InAlGa2P2Sb2 (P1)

InAlGa2P2Sb2 was modelled from InGa3P2Sb2 (C2; itself made from GaP by substitution) by replacing 33.3% of the Ga by Al in an ordered pattern.

VASP relaxed the cell in r2SCAN, with PBE PAW potentials (Al, P, Ga_d, In_d, Sb), a 450 eV cutoff, Gaussian smearing of 0.02 eV. That geometry also served for the hybrid HSE06 (VASP). A copy was also relaxed with PBEsol (VASP).

Computing times, on virtual CPUs of a shared Intel Xeon server
Method | k-points | One run
r2SCAN (VASP) | 5×5×5 | not given
PBEsol (VASP) | 5×5×5 | not given
MS2 (GPAW) | 5×5×5 | 10 min on 4 CPUs
HSE06 (VASP) | 3×3×3 | not given
One run is the wall time to compute the 8-atom cell from scratch, at fixed geometry with those k-points, plus any analysis of its bands, orbitals and charges, which differs between methods. Semilocal runs correct the energies, forces and stresses of HSE06 (VASP) for a coarse k-mesh, and a single run's time leaves them out.

Spin-orbit coupling is left out of the properties listed below, though the crystal holds Sb. The formation energy's elemental references include orthorhombic P. The HSE06 k-mesh is coarse, which can put its gap about 0.05 eV off.

Property | r2SCAN | HSE06 | PBEsol
Band gap (eV) | 1.30 | 1.66 | 0.89
Formation energy (eV/atom) | −0.346 | n/a | −0.216
Volume per atom (Å³) | 25.60 | n/a | 25.33
Bulk modulus (GPa) | 65 | n/a | 63

In r2SCAN the valence edge is mainly Sb p and P p. The hybrid DD-RSH-CAM in the program VASP has no result, as it needs a permittivity, and no sound one was reached.

At 0 K, PBEsol finds no imaginary vibration at the zone centre.

data_InAlGa2P2Sb2
_symmetry_space_group_name_H-M 'P1'
_symmetry_Int_Tables_number 1
_cell_length_a 5.91
_cell_length_b 5.923
_cell_length_c 7.165
_cell_angle_alpha 66.1
_cell_angle_beta 65.69
_cell_angle_gamma 90
loop_
_atom_site_label
_atom_site_fract_x
_atom_site_fract_y
_atom_site_fract_z
P1 0.381 0.607 0.2602
P2 0.6414 0.3927 0.7397
Al1 0.5023 0.7113 0.4998
Ga1 0.0023 0.2865 0.5002
Ga2 0.7142 0.5006 0.9998
In1 0.2854 0.0004 0.0002
Sb1 0.8576 0.1331 0.2592
Sb2 0.1157 0.8684 0.7408